Relaxed structures: In3Al2P5

The amount of Ga in In3Al2P5 was varied, by putting it in place of one In atom (site 1 of 2) in cells of 30 and 20 atoms. In each cell the atoms and the lattice relaxed.

In3Al2P5 (C2), relaxed in HSE06 (VASP):
{"group": "C2", "cell": {"a": 12.762, "b": 5.723, "c": 9.027, "beta": 134.86}, "sites": [["Al", "4c", 0.1989, 0.2009, 0.0957], ["In", "2b", 0, 0.1996, 0.5], ["In", "4c", 0.0954, 0.6999, 0.2924], ["P", "2a", 0, 0.9818, 0], ["P", "4c", 0.116, 0.4499, 0.8191], ["P", "4c", 0.2058, 0.9336, 0.615]]}

Ga substituting for In (site 1 of 2) in In3Al2P5 (C2), 11.1% Ga, relaxed in HSE06 (VASP):
30
Lattice="-6.3583 0 6.3592 6.3596 0 6.3605 -6.359 8.5394 -0.0006" pbc="T T T"
P -2.637 2.541 1.126
In -6.968 6.833 1.892
P -4.958 5.387 2.493
In -3.179 1.136 3.18
Ga -3.179 6.819 3.18
P -1.401 5.387 3.866
P -7.657 8.166 3.945
In 0.671 1.126 4.507
In -5.681 3.996 4.501
P -3.696 8.179 5.096
P -3.722 2.541 5.233
Al 4.438 1.121 5.718
Al -1.926 4.01 5.731
Al -8.303 6.833 5.786
P 0.001 2.757 6.36
P -6.358 5.592 6.359
P 0.001 8.428 6.36
Al -4.413 6.833 6.932
Al -4.437 1.121 7.002
Al 1.927 4.01 6.988
P -2.596 5.415 7.517
P -9.021 8.179 7.623
In -0.669 1.126 8.213
In -7.036 3.996 8.217
P -5.086 2.484 8.816
P -5.059 8.166 8.774
In -3.179 3.984 9.539
P -1.272 2.484 10.263
In -5.749 6.833 10.826
P -3.761 5.415 11.562

Ga substituting for In (site 1 of 2) in In3Al2P5 (C2), 11.1% Ga, relaxed in PBEsol (VASP):
30
Lattice="-6.3481 0 6.3449 6.3463 0 6.343 -6.3472 8.5201 0.0009" pbc="T T T"
P -2.631 2.534 1.125
In -6.952 6.817 1.891
P -4.945 5.379 2.493
In -3.174 1.135 3.172
Ga -3.174 6.805 3.172
P -1.403 5.379 3.852
P -7.643 8.15 3.936
In 0.67 1.123 4.497
In -5.671 3.988 4.492
P -3.69 8.158 5.077
P -3.717 2.534 5.22
Al 4.427 1.116 5.701
Al -1.923 4.001 5.715
Al -8.292 6.817 5.775
P -0.001 2.748 6.344
P -6.348 5.579 6.345
P -0.001 8.406 6.344
Al -4.404 6.817 6.915
Al -4.429 1.116 6.987
Al 1.921 4.001 6.973
P -2.589 5.403 7.503
P -9.007 8.158 7.613
In -0.672 1.123 8.191
In -7.026 3.988 8.198
P -5.08 2.481 8.797
P -5.053 8.15 8.754
In -3.175 3.975 9.516
P -1.27 2.481 10.235
In -5.744 6.817 10.798
P -3.761 5.403 11.53

Ga substituting for In (site 1 of 2) in In3Al2P5 (C2), 11.1% Ga, relaxed in r2SCAN (VASP):
30
Lattice="-6.3601 0 6.3612 6.3614 0 6.3625 -6.3607 8.5431 -0.0007" pbc="T T T"
P -2.64 2.541 1.121
In -6.969 6.836 1.894
P -4.954 5.389 2.493
In -3.18 1.138 3.181
Ga -3.18 6.822 3.181
P -1.406 5.389 3.868
P -7.661 8.168 3.95
In 0.672 1.126 4.51
In -5.681 3.998 4.503
P -3.693 8.18 5.096
P -3.72 2.541 5.24
Al 4.439 1.12 5.719
Al -1.927 4.013 5.733
Al -8.307 6.836 5.79
P 0.001 2.764 6.362
P -6.36 5.599 6.361
P 0.001 8.436 6.362
Al -4.413 6.836 6.932
Al -4.438 1.12 7.005
Al 1.928 4.013 6.991
P -2.598 5.418 7.516
P -9.027 8.18 7.627
In -0.671 1.126 8.214
In -7.039 3.998 8.219
P -5.086 2.483 8.817
P -5.059 8.168 8.772
In -3.179 3.988 9.542
P -1.272 2.483 10.268
In -5.752 6.836 10.829
P -3.761 5.418 11.569

Ga substituting for In (site 1 of 2) in In3Al2P5 (C2), 16.7% Ga, relaxed in HSE06 (VASP):
20
Lattice="-6.3397 -2.8357 0.0029 0.0027 2.8362 -6.3318 6.344 -5.6745 -6.3353" pbc="T T T"
Al 1.94 -4.568 -12.054
P 1.279 -3.2 -10.245
In 3.174 -1.703 -9.503
P 5.058 -3.211 -8.764
In 0.683 -4.559 -8.185
P 2.656 -6.061 -7.565
P 2.608 -0.27 -7.49
Al 4.421 -4.572 -6.962
Al -1.934 -1.666 -6.932
P 0.008 -2.912 -6.347
P -0.003 2.716 -6.316
Al 1.929 -1.669 -5.715
P 3.715 -3.137 -5.213
P -2.627 -0.357 -5.066
In -0.676 -4.513 -4.483
In -0.626 1.107 -4.453
P 1.401 -0.3 -3.859
Ga -3.164 -1.714 -3.16
P -1.383 -3.126 -2.464
In 0.63 -1.68 -1.876

Ga substituting for In (site 1 of 2) in In3Al2P5 (C2), 16.7% Ga, relaxed in PBEsol (VASP):
20
Lattice="-6.335 -2.8333 0.0043 0.0041 2.8336 -6.3225 6.3402 -5.6686 -6.3272" pbc="T T T"
Al 1.943 -4.565 -12.036
P 1.279 -3.194 -10.228
In 3.172 -1.701 -9.489
P 5.058 -3.204 -8.755
In 0.686 -4.555 -8.172
P 2.656 -6.058 -7.56
P 2.605 -0.268 -7.482
Al 4.418 -4.57 -6.954
Al -1.932 -1.663 -6.922
P 0.009 -2.912 -6.338
P -0.001 2.71 -6.305
Al 1.929 -1.667 -5.705
P 3.713 -3.136 -5.205
P -2.622 -0.36 -5.05
In -0.677 -4.509 -4.476
In -0.624 1.104 -4.446
P 1.404 -0.295 -3.85
Ga -3.162 -1.711 -3.154
P -1.384 -3.118 -2.464
In 0.628 -1.678 -1.875

Ga substituting for In (site 1 of 2) in In3Al2P5 (C2), 16.7% Ga, relaxed in r2SCAN (VASP):
20
Lattice="-6.3464 -2.8395 0.0031 0.0029 2.8399 -6.3371 6.3505 -5.6812 -6.3407" pbc="T T T"
Al 1.942 -4.576 -12.065
P 1.282 -3.205 -10.257
In 3.176 -1.704 -9.511
P 5.063 -3.216 -8.769
In 0.685 -4.565 -8.191
P 2.663 -6.071 -7.571
P 2.612 -0.269 -7.493
Al 4.426 -4.579 -6.968
Al -1.937 -1.667 -6.936
P 0.009 -2.91 -6.352
P -0.003 2.722 -6.321
Al 1.933 -1.671 -5.72
P 3.716 -3.142 -5.222
P -2.632 -0.36 -5.069
In -0.678 -4.518 -4.487
In -0.626 1.107 -4.456
P 1.407 -0.3 -3.863
Ga -3.169 -1.716 -3.163
P -1.39 -3.129 -2.464
In 0.629 -1.682 -1.879
